Relaxed structures: MnS

A uniaxial stress strained MnS along [100]. Positive strain is tensile. The atoms and the rest of the lattice relaxed, so that the only stress is the imposed one.

MnS (Cmc21), spin-polarized, relaxed in PBE (VASP):
{"group": "Cmc2_1", "cell": {"a": 3.901, "b": 6.632, "c": 6.402}, "sites": [["Mn", "4a", 0, 0.331, 0.4983], ["S", "4a", 0, 0.334, 0.1267]]}

MnS (Cmc21), -0.75% uniaxial strain along [100], spin-polarized, relaxed in PBE (VASP):
{"group": "Cmc2_1", "cell": {"a": 3.872, "b": 6.653, "c": 6.414}, "sites": [["Mn", "4a", 0, 0.3314, 0.4979], ["S", "4a", 0, 0.3352, 0.1271]]}

MnS (Cmc21), -1.5% uniaxial strain along [100], spin-polarized, relaxed in PBE (VASP):
{"group": "Cmc2_1", "cell": {"a": 3.842, "b": 6.672, "c": 6.426}, "sites": [["Mn", "4a", 0, 0.3317, 0.9974], ["S", "4a", 0, 0.3366, 0.6276]]}

MnS (Cmc21), -2.25% uniaxial strain along [100], spin-polarized, relaxed in PBE (VASP):
{"group": "Cmc2_1", "cell": {"a": 3.813, "b": 6.694, "c": 6.436}, "sites": [["Mn", "4a", 0, 0.3323, 0.997], ["S", "4a", 0, 0.3377, 0.628]]}

MnS (Cmc21), -2.25% uniaxial strain along [100], other dimensions held, spin-polarized, relaxed in PBE (VASP):
{"group": "Cmc2_1", "cell": {"a": 3.813, "b": 6.631, "c": 6.402}, "sites": [["Mn", "4a", 0, 0.3319, 0.997], ["S", "4a", 0, 0.3368, 0.628]]}
